Relaxed structures: Co3Ni

The crystal structure of Co3Ni at 8 GPa was changed from P-6m2 to P63/mmc or Pm-3m. The composition was held, and the atoms and the lattice relaxed at 8 GPa within each structure's symmetry.

Co3Ni (P-6m2), at 8 GPa, spin-polarized, relaxed in PBEsol (VASP):
{"group": "P-6m2", "cell": {"a": 2.427, "c": 7.865}, "sites": [["Co", "1a", 0, 0, 0], ["Co", "2h", "1/3", "2/3", 0.2485], ["Ni", "1b", 0, 0, 0.5]]}

Co3Ni (P63/mmc), at 8 GPa, spin-polarized, relaxed in PBEsol (VASP):
{"group": "P6_3/mmc", "cell": {"a": 4.855, "c": 3.928}, "sites": [["Co", "6h", 0.1657, 0.3315, 0.25], ["Ni", "2d", "1/3", "2/3", 0.75]]}

Co3Ni (Pm-3m), at 8 GPa, spin-polarized, relaxed in PBEsol (VASP):
{"group": "Pm-3m", "cell": {"a": 3.427}, "sites": [["Co", "3c", 0, 0.5, 0.5], ["Ni", "1a", 0, 0, 0]]}
